Crystal record: VPdPt (Pmmn)

This crystal was built from VPt2 (Immm) by making a 2 + 2 superlattice of Pt and Pd (010) planes.

How was it computed?
The geometry is from r2SCAN (our DFT code, 500 eV cutoff) under symmetry constraints. Values from the hybrid HSEsol+SOC (our DFT code), PBEsol (our DFT code) and the machine-learned potential PET-MAD-S 1.6 follow a separate relaxation.

Computing times, on virtual CPUs of a shared AMD EPYC server
Method | k-points | One run
r2SCAN (our DFT code) | 12×4×4 | 2.1 min on 1 CPU
PBEsol (our DFT code) | 12×4×4 | 81 s on 1 CPU
rSCAN (VASP) | 12×4×4 | not given
HSEsol+SOC (our DFT code) | 11×4×4 | 24 min on 16 CPUs
PET-MAD-S 1.6 | n/a | under 1 s on 1 CPU
One run is the wall time to compute the 12-atom cell from scratch, at fixed geometry with those k-points, plus any analysis of its bands, orbitals and charges, which differs between methods.

HSEsol+SOC tends to make a metal's bands too wide and its moments too large, so a GGA is often nearer to measurement. HSEsol is HSE06's screened hybrid on PBEsol in place of PBE. The density of states is a broadened average over interpolated bands, and can be 20% or more from the value at the Fermi level itself.

Where are the atoms?
{"space_group": "Pmmn (No. 59, origin choice 1)", "abc_angstrom": [2.721, 8.322, 7.56], "angles": [90, 90, 90], "sites": [["V", "2a", 0, 0, 0.6288], ["V", "2a", 0, 0, 0.121], ["Pd", "4e", 0, 0.3404, 0.6221], ["Pt", "4e", 0, 0.3371, 0.1279]]}

What is known of its stability?
At 0 K, PBEsol finds no imaginary vibration at the zone centre.

What does the calculation predict?
Formation energy (eV/atom): r2SCAN gives −0.453, PBEsol gives −0.450, PET-MAD-S 1.6 gives −0.445
Volume per atom (Å³): r2SCAN gives 14.26, HSEsol+SOC gives 13.75, PBEsol gives 14.02, PET-MAD-S 1.6 gives 14.27
Bulk modulus (GPa): r2SCAN gives 239, PBEsol gives 249, PET-MAD-S 1.6 gives 203
Density of states within 0.4 eV of E_F (states/eV per atom): r2SCAN gives 0.73, HSEsol+SOC gives 0.52, PBEsol gives 0.76
Shear modulus (GPa): r2SCAN gives 100, PBEsol gives 112, PET-MAD-S 1.6 gives 88
Debye temperature from elasticity (K): r2SCAN gives 371, PBEsol gives 391, PET-MAD-S 1.6 gives 349

It has no band gap in r2SCAN, and the states at the Fermi level are mainly V d. It has none in HSEsol+SOC either.